Relaxed structures: La2Ti2O7

Shear strain was applied to La2Ti2O7 between [001] and [100]. The strain is the decrease of the right angle between them, in hundredths of a radian. Only the atoms relaxed in the strained cells.

La2Ti2O7 (Cmc21), +1.5% shear strain between [001] and [100], relaxed in PBE (GPAW):
{"group": "Cc", "cell": {"a": 3.908, "b": 25.852, "c": 5.674, "beta": 90.86}, "sites": [["La", "4a", 0.497, 0.2028, 0.8483], ["La", "4a", 0.4984, 0.051, 0.2662], ["O", "4a", 0.0011, 0.3473, 0.7521], ["O", "4a", 0.0014, 0.4505, 0.2205], ["O", "4a", 0.0017, 0.0916, 0.4358], ["O", "4a", 0.0019, 0.1191, 0.9374], ["O", "4a", 0.0022, 0.013, 0.0163], ["O", "4a", 0.4988, 0.2985, 0.066], ["O", "4a", 0.4999, 0.2801, 0.5897], ["Ti", "4a", 0.4978, 0.3373, 0.8021], ["Ti", "4a", 0.4997, 0.4377, 0.2612]]}

La2Ti2O7 (Cmc21), +3% shear strain between [001] and [100], relaxed in PBE (GPAW):
{"group": "Cc", "cell": {"a": 3.908, "b": 25.852, "c": 5.675, "beta": 91.72}, "sites": [["La", "4a", 0.4939, 0.2029, 0.8487], ["La", "4a", 0.4969, 0.051, 0.2663], ["O", "4a", 0.0023, 0.3473, 0.752], ["O", "4a", 0.0028, 0.4505, 0.2202], ["O", "4a", 0.0034, 0.0917, 0.4358], ["O", "4a", 0.0037, 0.119, 0.9376], ["O", "4a", 0.0044, 0.0128, 0.0156], ["O", "4a", 0.4976, 0.2984, 0.066], ["O", "4a", 0.4998, 0.2801, 0.5899], ["Ti", "4a", 0.4957, 0.3373, 0.8023], ["Ti", "4a", 0.4994, 0.4377, 0.2611]]}

La2Ti2O7 (Cmc21), +4.5% shear strain between [001] and [100], relaxed in PBE (GPAW):
{"group": "Cc", "cell": {"a": 3.909, "b": 25.852, "c": 5.676, "beta": 92.58}, "sites": [["La", "4a", 0.4907, 0.203, 0.8494], ["La", "4a", 0.4951, 0.0509, 0.2668], ["O", "4a", 0.0033, 0.3473, 0.7518], ["O", "4a", 0.0044, 0.4505, 0.2198], ["O", "4a", 0.0049, 0.0917, 0.4358], ["O", "4a", 0.0058, 0.119, 0.9378], ["O", "4a", 0.0069, 0.0127, 0.0146], ["O", "4a", 0.4964, 0.2983, 0.0658], ["O", "4a", 0.4996, 0.2802, 0.5902], ["Ti", "4a", 0.4938, 0.3373, 0.8025], ["Ti", "4a", 0.4992, 0.4377, 0.261]]}
